Computed properties of Cs5Cl3Br2 (Cmmm)

The starting structure is that of CsCl (Pm-3m), with 2/5 of the Cl replaced by Br in one ordered arrangement.

Structure relaxed by PBEsol in the program VASP. Also run on that structure: the hybrid PBE0@PBE (GPAW) and rSCAN (GPAW). Relaxed separately: the machine-learned potential MACE-MPA-0.

Computing times, on virtual CPUs of a shared server
Method | k-points | One run
PBEsol (VASP) | 6×4×4 | not given
rSCAN (GPAW) | 6×4×4 | 11 min on 6 CPUs
PBE0@PBE (GPAW) | 3×2×2 | 2.7 min on 4 CPUs
MACE-MPA-0 | n/a | under 1 s on 1 CPU
One run is the wall time to compute the 10-atom cell from scratch, at fixed geometry with those k-points, plus any analysis of its bands, orbitals and charges, which differs between methods.

The formation energy's elemental references include the Br2 molecule.

The crystal is orthorhombic (Cmmm). Its primitive cell in extended XYZ format, in Å:
10
Lattice="0 0 4.1465 0 -5.8751 0 14.6321 -2.9376 0" pbc="T T T"
Cl 8.773 -2.938 2.073
Cl 0 0 2.073
Cl 5.859 -5.875 2.073
Br 11.669 -5.875 2.073
Br 2.963 -2.938 2.073
Cs 8.693 -5.875 0
Cs 11.696 -2.938 0
Cs 0 -2.938 0
Cs 2.936 -5.875 0
Cs 5.939 -2.938 0

At 0 K, PBEsol finds no imaginary vibration at the zone centre.

Property | Method and value
Band gap (eV) | PBEsol gives 4.69, PBE0@PBE gives 6.84, rSCAN gives 5.40
Formation energy (eV/atom) | PBEsol gives −1.951, MACE-MPA-0 gives −1.959
Volume per atom (Å³) | PBEsol gives 35.65, MACE-MPA-0 gives 39.12
Bulk modulus (GPa) | PBEsol gives 17, MACE-MPA-0 gives 14
Harmonic-mean electron mass (m_e) | PBEsol gives 0.319
Harmonic-mean hole mass (m_e) | PBEsol gives 1.22
Shear modulus (GPa) | PBEsol gives 10, MACE-MPA-0 gives 7
Highest TO phonon at Γ (cm⁻¹) | PBEsol gives 135, MACE-MPA-0 gives 158

In PBEsol the gap is direct; the valence edge is mainly Br p; the conduction edge is mainly Cs s, Cl s and Br s.